Relaxed structures: NbWS3Se

Sheets with different numbers of (100) layers were taken from layered NbWS3Se, stacked as in the bulk. Indices refer to the conventional cell of the ordered crystal (Cm). Each sheet stands free in vacuum, and its atoms and in-plane lattice relaxed.

A sheet of NbWS3Se (Cm), 2 layers, relaxed in PBE+D3(BJ) (VASP):
12
Lattice="5.6668 0 0 0 3.2705 0 0 0 22.2451" pbc="T T F"
S 3.806 0 6.475
S 0.92 1.635 6.56
W 5.617 0 8.067
Nb 2.892 1.635 8.056
S 3.801 0 9.634
Se 0.929 1.635 9.759
S 2.868 1.635 12.483
S 5.646 0 12.571
Nb 1.948 0 14.054
W 4.68 1.635 14.066
S 2.86 1.635 15.639
Se 5.653 0 15.772
